Relaxed structures: Co2FeSi

A uniaxial stress strained Co2FeSi along [111]. Positive strain is tensile. The atoms and the rest of the lattice relaxed, so that the only stress is the imposed one.

Co2FeSi (Fm-3m), spin-polarized, relaxed in LDA (GPAW):
{"group": "Fm-3m", "cell": {"a": 5.496}, "sites": [["Co", "8c", 0.25, 0.25, 0.25], ["Fe", "4a", 0, 0, 0], ["Si", "4b", 0, 0, 0.5]]}

Co2FeSi (Fm-3m), -1.5% uniaxial strain along [111], spin-polarized, relaxed in PBEsol (VASP):
{"group": "R-3m", "cell": {"a": 3.935, "c": 9.46}, "sites": [["Co", "6c", 0, 0, 0.2503], ["Fe", "3a", 0, 0, 0], ["Si", "3b", 0, 0, 0.5]]}

Co2FeSi (Fm-3m), +1.5% uniaxial strain along [111], spin-polarized, relaxed in PBEsol (VASP):
{"group": "R-3m", "cell": {"a": 3.907, "c": 9.748}, "sites": [["Co", "6c", 0, 0, 0.2496], ["Fe", "3a", 0, 0, 0], ["Si", "3b", 0, 0, 0.5]]}

Co2FeSi (Fm-3m), +3% uniaxial strain along [111], spin-polarized, relaxed in PBEsol (VASP):
{"group": "R-3m", "cell": {"a": 3.893, "c": 9.892}, "sites": [["Co", "6c", 0, 0, 0.2491], ["Fe", "3a", 0, 0, 0], ["Si", "3b", 0, 0, 0.5]]}

Co2FeSi (Fm-3m), +3% uniaxial strain along [111], spin-polarized, relaxed in LDA (GPAW):
{"group": "R-3m", "cell": {"a": 3.856, "c": 9.806}, "sites": [["Co", "6c", 0, 0, 0.2484], ["Fe", "3a", 0, 0, 0], ["Si", "3b", 0, 0, 0.5]]}

Co2FeSi (Fm-3m), +3% uniaxial strain along [111], other dimensions held, spin-polarized, relaxed in PBEsol (VASP):
{"group": "R-3m", "cell": {"a": 3.921, "c": 9.892}, "sites": [["Co", "6c", 0, 0, 0.2493], ["Fe", "3a", 0, 0, 0], ["Si", "3b", 0, 0, 0.5]]}
